Relaxed structures: KLaO2

In KLaO2, every La atom was replaced by Sc or Y. Each began in the structure of KLaO2, and the atoms and the lattice relaxed within its symmetry.

KLaO2 (R-3m), relaxed in WC (SIESTA):
{"group": "R-3m", "cell": {"a": 3.701, "c": 18.488}, "sites": [["K", "3a", 0, 0, 0], ["La", "3b", 0, 0, 0.5], ["O", "6c", 0, 0, 0.2313]]}

KScO2 (R-3m), relaxed in WC (SIESTA):
{"group": "R-3m", "cell": {"a": 3.207, "c": 18.161}, "sites": [["K", "3a", 0, 0, 0], ["O", "6c", 0, 0, 0.2263], ["Sc", "3b", 0, 0, 0.5]]}

KYO2 (R-3m), relaxed in LDA (GPAW):
{"group": "R-3m", "cell": {"a": 3.395, "c": 18.108}, "sites": [["K", "3a", 0, 0, 0], ["O", "6c", 0, 0, 0.2294], ["Y", "3b", 0, 0, 0.5]]}

KYO2 (R-3m), relaxed in WC (SIESTA):
{"group": "R-3m", "cell": {"a": 3.443, "c": 18.436}, "sites": [["K", "3a", 0, 0, 0], ["O", "6c", 0, 0, 0.2291], ["Y", "3b", 0, 0, 0.5]]}

KYO2 (R-3m), held on the lattice of KLaO2, relaxed in PBEsol (VASP):
{"group": "R-3m", "cell": {"a": 3.69, "c": 18.527}, "sites": [["K", "3a", 0, 0, 0], ["O", "6c", 0, 0, 0.225], ["Y", "3b", 0, 0, 0.5]]}

KYO2 (R-3m), held on the lattice of KLaO2, relaxed in LDA (GPAW):
{"group": "R-3m", "cell": {"a": 3.663, "c": 18.114}, "sites": [["K", "3a", 0, 0, 0], ["O", "6c", 0, 0, 0.2254], ["Y", "3b", 0, 0, 0.5]]}

KYO2 (R-3m), held on the lattice of KLaO2, relaxed in WC (SIESTA):
{"group": "R-3m", "cell": {"a": 3.701, "c": 18.488}, "sites": [["K", "3a", 0, 0, 0], ["O", "6c", 0, 0, 0.2253], ["Y", "3b", 0, 0, 0.5]]}
